Relaxed structures: NiCu5

One point defect at a time was put into NiCu5: Cu-on-Ni antisite; Cu vacancy (site 1 of 5); Cu vacancy (site 3 of 5). The perfect cell has 36 atoms. Its lattice was held, and the atoms relaxed.

NiCu5 (Amm2), relaxed in r2SCAN:
{"group": "Amm2", "cell": {"a": 4.125, "b": 2.518, "c": 12.993}, "sites": [["Cu", "2a", 0, 0, 0.3349], ["Cu", "2a", 0, 0, 0.6657], ["Cu", "2b", 0.5, 0, 0.1115], ["Cu", "2b", 0.5, 0, 0.447], ["Cu", "2b", 0.5, 0, 0.779], ["Ni", "2a", 0, 0, 0.9995]]}

NiCu5 (Amm2), relaxed in PBEsol:
{"group": "Amm2", "cell": {"a": 4.112, "b": 2.508, "c": 12.954}, "sites": [["Cu", "2a", 0, 0, 0.3349], ["Cu", "2a", 0, 0, 0.6658], ["Cu", "2b", 0.5, 0, 0.1115], ["Cu", "2b", 0.5, 0, 0.4468], ["Cu", "2b", 0.5, 0, 0.7789], ["Ni", "2a", 0, 0, 0.9996]]}

NiCu5 (Amm2), relaxed in r2SCAN+rVV10:
{"group": "Amm2", "cell": {"a": 4.108, "b": 2.507, "c": 12.941}, "sites": [["Cu", "2a", 0, 0, 0.3349], ["Cu", "2a", 0, 0, 0.6658], ["Cu", "2b", 0.5, 0, 0.1115], ["Cu", "2b", 0.5, 0, 0.4469], ["Cu", "2b", 0.5, 0, 0.779], ["Ni", "2a", 0, 0, 0.9995]]}

A neutral Cu-on-Ni antisite in NiCu5 (Amm2), 36-atom cell, relaxed in r2SCAN:
{"group": "Imm2", "cell": {"a": 7.555, "b": 8.249, "c": 12.993}, "sites": [["Cu", "2a", 0, 0, 0.3348], ["Cu", "2a", 0, 0, 0.666], ["Cu", "2b", 0, 0.5, 0.335], ["Cu", "2b", 0, 0.5, 0.6655], ["Cu", "2b", 0, 0.5, 0.9999], ["Cu", "4c", 0.1664, 0, 0.8351], ["Cu", "4c", 0.1668, 0, 0.1655], ["Cu", "4c", 0.1674, 0.5, 0.8342], ["Cu", "4c", 0.1676, 0.5, 0.1666], ["Cu", "4d", 0, 0.2492, 0.1119], ["Cu", "4d", 0, 0.25, 0.779], ["Cu", "4d", 0, 0.2506, 0.447], ["Cu", "8e", 0.1666, 0.2499, 0.279], ["Cu", "8e", 0.1668, 0.2498, 0.6114], ["Cu", "8e", 0.1675, 0.2492, 0.9466], ["Ni", "2a", 0, 0, 0.9995], ["Ni", "4c", 0.165, 0, 0.4996], ["Ni", "4c", 0.1668, 0.5, 0.4996]]}

A neutral Cu-on-Ni antisite in NiCu5 (Amm2), 36-atom cell, relaxed in PBEsol:
{"group": "Imm2", "cell": {"a": 7.525, "b": 8.223, "c": 12.954}, "sites": [["Cu", "2a", 0, 0, 0.3348], ["Cu", "2a", 0, 0, 0.6662], ["Cu", "2b", 0, 0.5, 0.0001], ["Cu", "2b", 0, 0.5, 0.3351], ["Cu", "2b", 0, 0.5, 0.6657], ["Cu", "4c", 0.1664, 0, 0.8351], ["Cu", "4c", 0.1668, 0, 0.1656], ["Cu", "4c", 0.1673, 0.5, 0.8342], ["Cu", "4c", 0.1675, 0.5, 0.1667], ["Cu", "4d", 0, 0.2492, 0.1118], ["Cu", "4d", 0, 0.25, 0.7789], ["Cu", "4d", 0, 0.2505, 0.4468], ["Cu", "8e", 0.1666, 0.2499, 0.2789], ["Cu", "8e", 0.1668, 0.2498, 0.6113], ["Cu", "8e", 0.1674, 0.2493, 0.9465], ["Ni", "2a", 0, 0, 0.9996], ["Ni", "4c", 0.165, 0, 0.4998], ["Ni", "4c", 0.1668, 0.5, 0.4998]]}

A neutral Cu-on-Ni antisite in NiCu5 (Amm2), 36-atom cell, relaxed in r2SCAN+rVV10:
{"group": "Imm2", "cell": {"a": 7.522, "b": 8.216, "c": 12.941}, "sites": [["Cu", "2a", 0, 0, 0.3348], ["Cu", "2a", 0, 0, 0.6661], ["Cu", "2b", 0, 0.5, 0.335], ["Cu", "2b", 0, 0.5, 0.6656], ["Cu", "2b", 0, 0.5, 0], ["Cu", "4c", 0.1664, 0, 0.8351], ["Cu", "4c", 0.1668, 0, 0.1655], ["Cu", "4c", 0.1673, 0.5, 0.8342], ["Cu", "4c", 0.1675, 0.5, 0.1666], ["Cu", "4d", 0, 0.2492, 0.1119], ["Cu", "4d", 0, 0.25, 0.779], ["Cu", "4d", 0, 0.2506, 0.4469], ["Cu", "8e", 0.1666, 0.2499, 0.279], ["Cu", "8e", 0.1668, 0.2499, 0.6114], ["Cu", "8e", 0.1674, 0.2493, 0.9465], ["Ni", "2a", 0, 0, 0.9995], ["Ni", "4c", 0.165, 0, 0.4997], ["Ni", "4c", 0.1668, 0.5, 0.4997]]}

A neutral Cu vacancy (site 1 of 5) in NiCu5 (Amm2), 36-atom cell, relaxed in r2SCAN:
{"group": "Imm2", "cell": {"a": 7.555, "b": 8.249, "c": 12.993}, "sites": [["Cu", "2a", 0, 0, 0.0019], ["Cu", "2b", 0, 0.5, 0.0012], ["Cu", "2b", 0, 0.5, 0.3327], ["Cu", "4c", 0.1656, 0, 0.5004], ["Cu", "4c", 0.1666, 0.5, 0.5021], ["Cu", "4c", 0.1671, 0, 0.8323], ["Cu", "4c", 0.1705, 0.5, 0.8324], ["Cu", "4d", 0, 0.2474, 0.4446], ["Cu", "4d", 0, 0.2496, 0.1139], ["Cu", "4d", 0, 0.2504, 0.7783], ["Cu", "8e", 0.165, 0.2465, 0.2786], ["Cu", "8e", 0.167, 0.2499, 0.6134], ["Cu", "8e", 0.1676, 0.2505, 0.9452], ["Ni", "2a", 0, 0, 0.6656], ["Ni", "2b", 0, 0.5, 0.6674], ["Ni", "4c", 0.1654, 0, 0.1672], ["Ni", "4c", 0.1664, 0.5, 0.1666]]}

A neutral Cu vacancy (site 1 of 5) in NiCu5 (Amm2), 36-atom cell, relaxed in PBEsol:
{"group": "Imm2", "cell": {"a": 7.525, "b": 8.223, "c": 12.954}, "sites": [["Cu", "2a", 0, 0, 0.0018], ["Cu", "2b", 0, 0.5, 0.0012], ["Cu", "2b", 0, 0.5, 0.3328], ["Cu", "4c", 0.1655, 0, 0.5003], ["Cu", "4c", 0.1665, 0.5, 0.5021], ["Cu", "4c", 0.1671, 0, 0.8323], ["Cu", "4c", 0.1705, 0.5, 0.8325], ["Cu", "4d", 0, 0.2473, 0.4445], ["Cu", "4d", 0, 0.2496, 0.1138], ["Cu", "4d", 0, 0.2504, 0.7783], ["Cu", "8e", 0.165, 0.2464, 0.2786], ["Cu", "8e", 0.167, 0.25, 0.6133], ["Cu", "8e", 0.1676, 0.2504, 0.9452], ["Ni", "2a", 0, 0, 0.6657], ["Ni", "2b", 0, 0.5, 0.6675], ["Ni", "4c", 0.1652, 0, 0.1674], ["Ni", "4c", 0.1665, 0.5, 0.1666]]}

A neutral Cu vacancy (site 1 of 5) in NiCu5 (Amm2), 36-atom cell, relaxed in r2SCAN+rVV10:
{"group": "Imm2", "cell": {"a": 7.522, "b": 8.216, "c": 12.941}, "sites": [["Cu", "2a", 0, 0, 0.6677], ["Cu", "2a", 0, 0, 0.9994], ["Cu", "2b", 0, 0.5, 0.6685], ["Cu", "4c", 0.1654, 0.5, 0.1668], ["Cu", "4c", 0.1665, 0, 0.1688], ["Cu", "4c", 0.1671, 0.5, 0.4989], ["Cu", "4c", 0.1706, 0, 0.4991], ["Cu", "4d", 0, 0.2496, 0.445], ["Cu", "4d", 0, 0.2503, 0.7805], ["Cu", "4d", 0, 0.2527, 0.1113], ["Cu", "8e", 0.1649, 0.2537, 0.9453], ["Cu", "8e", 0.167, 0.25, 0.28], ["Cu", "8e", 0.1675, 0.2496, 0.6119], ["Ni", "2a", 0, 0, 0.3341], ["Ni", "2b", 0, 0.5, 0.3322], ["Ni", "4c", 0.1652, 0.5, 0.8341], ["Ni", "4c", 0.1665, 0, 0.8332]]}

A neutral Cu vacancy (site 3 of 5) in NiCu5 (Amm2), 36-atom cell, relaxed in r2SCAN:
{"group": "Imm2", "cell": {"a": 7.555, "b": 8.249, "c": 12.993}, "sites": [["Cu", "2a", 0, 0, 0.1144], ["Cu", "2a", 0, 0, 0.7774], ["Cu", "2b", 0, 0.5, 0.1129], ["Cu", "2b", 0, 0.5, 0.4455], ["Cu", "2b", 0, 0.5, 0.779], ["Cu", "4c", 0.1649, 0, 0.6115], ["Cu", "4c", 0.1651, 0, 0.2798], ["Cu", "4c", 0.1665, 0.5, 0.6138], ["Cu", "4c", 0.1666, 0.5, 0.2777], ["Cu", "4c", 0.1667, 0, 0.9457], ["Cu", "4c", 0.1703, 0.5, 0.9456], ["Cu", "4d", 0, 0.2482, 0.3331], ["Cu", "4d", 0, 0.2507, 0.0016], ["Cu", "8e", 0.1652, 0.2477, 0.5012], ["Cu", "8e", 0.1675, 0.2504, 0.8328], ["Ni", "4d", 0, 0.2494, 0.6657], ["Ni", "8e", 0.1676, 0.2501, 0.1665]]}

A neutral Cu vacancy (site 3 of 5) in NiCu5 (Amm2), 36-atom cell, relaxed in PBEsol:
{"group": "Imm2", "cell": {"a": 7.525, "b": 8.223, "c": 12.954}, "sites": [["Cu", "2a", 0, 0, 0.1143], ["Cu", "2a", 0, 0, 0.7774], ["Cu", "2b", 0, 0.5, 0.1128], ["Cu", "2b", 0, 0.5, 0.4454], ["Cu", "2b", 0, 0.5, 0.779], ["Cu", "4c", 0.1648, 0, 0.6114], ["Cu", "4c", 0.1651, 0, 0.2798], ["Cu", "4c", 0.1665, 0.5, 0.6137], ["Cu", "4c", 0.1666, 0.5, 0.2777], ["Cu", "4c", 0.1668, 0, 0.9456], ["Cu", "4c", 0.1704, 0.5, 0.9455], ["Cu", "4d", 0, 0.2481, 0.3333], ["Cu", "4d", 0, 0.2507, 0.0016], ["Cu", "8e", 0.1651, 0.2475, 0.5011], ["Cu", "8e", 0.1675, 0.2503, 0.8328], ["Ni", "4d", 0, 0.2494, 0.6658], ["Ni", "8e", 0.1675, 0.2501, 0.1666]]}

A neutral Cu vacancy (site 3 of 5) in NiCu5 (Amm2), 36-atom cell, relaxed in r2SCAN+rVV10:
{"group": "Imm2", "cell": {"a": 7.522, "b": 8.216, "c": 12.941}, "sites": [["Cu", "2a", 0, 0, 0.4441], ["Cu", "2a", 0, 0, 0.781], ["Cu", "2b", 0, 0.5, 0.1122], ["Cu", "2b", 0, 0.5, 0.4457], ["Cu", "2b", 0, 0.5, 0.7795], ["Cu", "4c", 0.1647, 0, 0.278], ["Cu", "4c", 0.165, 0, 0.9466], ["Cu", "4c", 0.1665, 0.5, 0.2805], ["Cu", "4c", 0.1666, 0.5, 0.9444], ["Cu", "4c", 0.1668, 0, 0.6124], ["Cu", "4c", 0.1705, 0.5, 0.6122], ["Cu", "4d", 0, 0.248, 0.9999], ["Cu", "4d", 0, 0.2507, 0.6682], ["Cu", "8e", 0.165, 0.2474, 0.1677], ["Cu", "8e", 0.1675, 0.2503, 0.4995], ["Ni", "4d", 0, 0.2495, 0.3324], ["Ni", "8e", 0.1676, 0.2501, 0.8332]]}
